Relaxed structures: Hg2SiO4

In Hg2SiO4, one Si atom in 4 was replaced by Al, Ga or Sb. All runs used one cell of 28 atoms, in which the atoms and the lattice relaxed.

Hg2SiO4 (Fddd), relaxed in PBE+D3(BJ) (VASP):
{"group": "Fddd", "origin": 2, "cell": {"a": 6.531, "b": 10.853, "c": 11.385}, "sites": [["Hg", "16f", 0.125, 0.3081, 0.625], ["O", "32h", 0.0154, 0.2805, 0.4553], ["Si", "8a", 0.125, 0.125, 0.125]]}

Al substituting for Si in Hg2SiO4 (Fddd), 1 in 4, spin-polarized, relaxed in PBE+D3(BJ) (VASP):
{"group": "C222", "cell": {"a": 10.693, "b": 11.515, "c": 6.495}, "sites": [["Al", "2a", 0, 0, 0], ["Hg", "4e", 0.1868, 0.5, 0], ["Hg", "4f", 0.1777, 0, 0.5], ["Hg", "8l", 0.0756, 0.2515, 0.748], ["O", "8l", 0.0958, 0.4214, 0.6426], ["O", "8l", 0.1039, 0.0822, 0.8431], ["O", "8l", 0.1539, 0.3303, 0.1083], ["O", "8l", 0.1544, 0.17, 0.3878], ["Si", "2c", 0, 0.5, 0.5], ["Si", "4k", 0.25, 0.25, 0.2475]]}

Ga substituting for Si in Hg2SiO4 (Fddd), 1 in 4, spin-polarized, relaxed in PBE+D3(BJ) (VASP):
{"group": "C222", "cell": {"a": 10.663, "b": 11.562, "c": 6.517}, "sites": [["Ga", "2a", 0, 0, 0], ["Hg", "4e", 0.183, 0.5, 0], ["Hg", "4f", 0.1785, 0, 0.5], ["Hg", "8l", 0.0764, 0.2522, 0.7449], ["O", "8l", 0.0964, 0.422, 0.6418], ["O", "8l", 0.1108, 0.0828, 0.834], ["O", "8l", 0.1528, 0.3298, 0.1058], ["O", "8l", 0.1541, 0.1694, 0.3824], ["Si", "2c", 0, 0.5, 0.5], ["Si", "4k", 0.25, 0.25, 0.2438]]}

Sb substituting for Si in Hg2SiO4 (Fddd), 1 in 4, spin-polarized, relaxed in PBE+D3(BJ) (VASP):
{"group": "C222", "cell": {"a": 10.771, "b": 11.721, "c": 6.575}, "sites": [["Hg", "4e", 0.1723, 0.5, 0], ["Hg", "4f", 0.1926, 0, 0.5], ["Hg", "8l", 0.0657, 0.2548, 0.7363], ["O", "8l", 0.0958, 0.4236, 0.6403], ["O", "8l", 0.1138, 0.0872, 0.8344], ["O", "8l", 0.1518, 0.3279, 0.0968], ["O", "8l", 0.1554, 0.1678, 0.3707], ["Sb", "2a", 0, 0, 0], ["Si", "2c", 0, 0.5, 0.5], ["Si", "4k", 0.25, 0.25, 0.2351]]}
